Computed properties of In3B5C (Amm2)

In3B5C was modelled from Mg3B5C (Amm2; itself made from MgB2 by substitution) by replacing Mg by In.

How was it computed?
We optimised the atoms and lattice with plane-wave PBE in Quantum ESPRESSO, keeping the symmetry. For comparison we relaxed it with the machine-learned potential SevenNet-0.

Computing times, on virtual CPUs of a shared server
Method | k-points | One run
PBE (Quantum ESPRESSO) | 10×9×10 | 3.1 min on 16 CPUs
rSCAN (VASP) | 10×9×10 | not given
SevenNet-0 | n/a | under 1 s on 1 CPU
One run is the wall time to compute the 9-atom cell from scratch, at fixed geometry with those k-points, plus any analysis of its bands, orbitals and charges, which differs between methods.

An atom moved by 1.3 Å as the cell relaxed, so its bonds may not be those that it was built with. The cell's proportions changed by 60% as it relaxed. A machine-learned potential finds that this structure, once disturbed, distorts and gains at least 99 meV per atom. The density of states is a broadened average over interpolated bands, and can be 20% or more from the value at the Fermi level itself. The formation energy's elemental references include diamond-cubic C.

Where are the atoms?
The crystal is orthorhombic (Amm2). Its primitive cell in extended XYZ format, in Å:
9
Lattice="0 0 -2.7907 0 -5.213 0 -8.0843 0 1.3953" pbc="T T T"
B -8.084 -2.606 0
B -6.931 -2.606 -1.395
B -5.246 -2.606 -1.395
B -4.077 -2.606 0
B -2.352 -2.606 0
C -1.532 -2.606 -1.395
In -6.761 0 -1.395
In -4.061 0 0
In -1.378 0 -1.395

What does the calculation predict?
Property | PBE | SevenNet-0
Formation energy (eV/atom) | 0.433 | 0.488
Volume per atom (Å³) | 13.07 | 12.36
Density of states at E_F (states/eV per atom) | 0.22 | n/a

It has no band gap in PBE, and the states at the Fermi level are mainly B p and In p.

What is known of its stability?
At 0 K, SevenNet-0 finds it unstable, with imaginary vibration at the zone centre (down to 62i cm⁻¹). In PBE it is unstable against its elements.